Relaxed structures: Hg2Mg3S4Se

Films of Hg2Mg3S4Se with (11-20) faces were cut to different thicknesses. Each has the bulk's composition, and bare surfaces. Indices refer to the conventional cell of the ordered crystal (R3m). The in-plane lattice was held at the bulk's, and all atoms relaxed.

The (11-20) surface of Hg2Mg3S4Se (R3m), 4.1 Å film, relaxed in PBEsol (VASP):
20
Lattice="16.7907 0 0 -1.009 7.0575 0 0 0 15.0581" pbc="T T F"
Se 1.83 3.697 6.017
S 5.444 1.902 6.273
S 9.152 0.178 6.448
S 12.08 2.944 6.456
S 14.984 5.812 6.527
Mg 9.895 2.317 7.147
Mg -0.455 3.94 7.067
Hg 3.151 1.782 7.236
Hg 6.824 0.084 7.266
Mg 12.9 4.987 7.323
Mg 13.405 1.458 7.735
Hg 6.319 3.613 7.792
Hg 2.647 5.311 7.822
Mg 9.391 5.846 7.911
Mg 0.049 0.411 7.991
S 15.488 2.283 8.532
S 8.648 3.706 8.61
S 11.575 6.472 8.602
S 4.939 5.43 8.786
Se 2.335 0.169 9.041

The (11-20) surface of Hg2Mg3S4Se (R3m), 6.2 Å film, relaxed in PBEsol (VASP):
30
Lattice="16.7907 0 0 -1.009 7.0575 0 0 0 17.1162" pbc="T T F"
Se 1.867 4.059 6.125
S 5.657 2.118 6.297
S 12.21 2.814 6.49
S 14.976 5.806 6.494
S 8.34 7.009 6.479
Hg 3.244 1.988 6.804
Mg -0.547 3.829 6.832
Hg 6.937 0.125 6.926
Mg 9.945 2.229 6.866
Mg 12.764 5.08 6.896
Se 2.254 0.328 8.558
Mg 13.097 1.854 8.558
S 15.545 2.264 8.558
Hg 6.168 3.202 8.558
S 8.784 3.534 8.558
Hg 2.373 4.944 8.558
S 4.979 5.476 8.558
Mg 9.132 5.99 8.558
S 11.606 6.436 8.558
Mg 15.444 7.013 8.558
Hg 6.937 0.125 10.19
Mg 12.764 5.08 10.22
Hg 3.244 1.988 10.312
Mg 9.945 2.229 10.25
Mg -0.547 3.829 10.284
S 12.21 2.814 10.627
S 14.976 5.806 10.622
S 8.34 7.009 10.637
S 5.657 2.118 10.82
Se 1.867 4.059 10.991

The (11-20) surface of Hg2Mg3S4Se (R3m), 8.2 Å film, relaxed in PBEsol (VASP):
40
Lattice="16.7907 0 0 -1.009 7.0575 0 0 0 19.1744" pbc="T T F"
Se 1.852 3.866 5.93
S 5.565 2.04 6.25
S 9.355 0.067 6.507
S 12.205 2.842 6.478
S 15.016 5.742 6.526
Hg 3.178 1.909 6.989
Mg 9.966 2.313 6.999
Mg -0.454 3.824 6.982
Hg 6.974 0.202 7.073
Mg 12.837 5.033 7.101
Hg 2.587 5.17 8.038
Hg 6.199 3.368 8.259
Mg 13.113 1.803 8.451
Mg 9.167 6.072 8.517
Mg 15.538 7.017 8.481
S 15.54 2.211 8.607
S 8.76 3.64 8.615
S 5.032 5.561 8.664
S 11.637 6.425 8.685
Se 2.312 0.294 8.778
Se 1.808 3.823 10.396
S 5.537 2.032 10.51
S 12.141 2.897 10.49
S 9.265 0.111 10.559
S 15.035 5.739 10.567
Mg 9.672 2.543 10.657
Mg 16.043 3.488 10.693
Mg 12.609 5.332 10.724
Hg 5.695 6.897 10.915
Hg 3.092 1.642 11.136
Mg 13.342 1.504 12.073
Hg 6.469 3.731 12.101
Mg 0.051 0.295 12.193
Hg 2.674 5.438 12.185
Mg 9.461 5.842 12.176
S 15.52 2.214 12.648
S 8.85 3.596 12.667
S 11.701 6.371 12.696
S 5.061 5.568 12.924
Se 2.357 0.337 13.245
